Relaxed structures: AlSb

One point defect at a time was put into AlSb: Al vacancy; Sb vacancy; Li interstitial. The perfect cell has 32 atoms. Its lattice was held, and the atoms relaxed.

A neutral Al vacancy in AlSb (F-43m), 32-atom cell, spin-polarized, relaxed in PBE (GPAW):
{"group": "I-43m", "cell": {"a": 12.437}, "sites": [["Al", "6b", 0, 0, 0.5], ["Al", "24g", 0.0018, 0.2467, 0.7533], ["Sb", "8c", 0.1155, 0.1155, 0.8845], ["Sb", "24g", 0.1258, 0.1258, 0.3741]]}

A neutral Li interstitial in AlSb (F-43m), 32-atom cell, relaxed in PBE (GPAW):
{"group": "I-43m", "cell": {"a": 12.437}, "sites": [["Al", "8c", 0.2466, 0.2466, 0.7534], ["Al", "12d", 0, 0.25, 0.5], ["Al", "12e", 0, 0, 0.2519], ["Li", "2a", 0, 0, 0], ["Sb", "8c", 0.1277, 0.1277, 0.1277], ["Sb", "24g", 0.1242, 0.3752, 0.3752]]}
